Relaxed structures: Nb2Cr2CN

Films of Nb2Cr2CN with (110) faces were cut to different thicknesses. Each has the bulk's composition, and bare surfaces. The in-plane lattice was held at the bulk's, and all atoms relaxed.

The (110) surface of Nb2Cr2CN (P4mm), 4.3 Å film, relaxed in LDA (Quantum ESPRESSO) (doubtful):
12
Lattice="7.162 0 0 0 4.2713 0 0 0 15.1361" pbc="T T F"
C 1.083 2.136 6.321
N 6.077 0 6.407
Nb 1.075 0 6.575
Nb 6.107 2.136 6.591
Cr 4.137 0 6.67
Cr 3.007 2.136 6.668
Cr 3.007 0 8.468
Nb 6.107 0 8.545
Cr 4.137 2.136 8.466
Nb 1.075 2.136 8.561
N 6.077 2.136 8.729
C 1.083 0 8.815

The (110) surface of Nb2Cr2CN (P4mm), 6.4 Å film, relaxed in LDA (Quantum ESPRESSO) (doubtful):
18
Lattice="7.162 0 0 0 4.2713 0 0 0 17.2722" pbc="T T F"
C 1.105 2.136 6.312
N 6.052 0 6.371
Nb 1.023 0 6.576
Nb 6.115 2.136 6.6
Cr 4.158 0 6.69
Cr 3.009 2.136 6.69
C 1.022 0 8.636
Cr 3.045 0 8.636
Nb 5.94 0 8.636
Nb 1.246 2.136 8.636
Cr 4.142 2.136 8.636
N 6.138 2.136 8.636
Cr 4.158 0 10.582
Cr 3.009 2.136 10.582
Nb 1.023 0 10.696
Nb 6.115 2.136 10.672
N 6.052 0 10.901
C 1.105 2.136 10.96

The (110) surface of Nb2Cr2CN (P4mm), 8.5 Å film, relaxed in LDA (Quantum ESPRESSO) (doubtful):
24
Lattice="7.162 0 0 0 4.2713 0 0 0 19.4083" pbc="T T F"
N 6.054 0 6.339
C 1.115 2.136 6.301
Nb 1.025 0 6.55
Nb 6.12 2.136 6.573
Cr 4.174 0 6.737
Cr 3.006 2.136 6.744
C 1.027 0 8.598
Cr 3.023 0 8.646
Nb 5.97 0 8.598
Nb 1.186 2.136 8.645
N 6.118 2.136 8.627
Cr 4.154 2.136 8.671
Cr 4.154 0 10.737
Nb 1.186 0 10.764
N 6.118 0 10.782
C 1.027 2.136 10.811
Cr 3.023 2.136 10.762
Nb 5.97 2.136 10.81
Cr 3.006 0 12.664
Cr 4.174 2.136 12.671
Nb 6.12 0 12.835
Nb 1.025 2.136 12.859
C 1.115 0 13.107
N 6.054 2.136 13.07
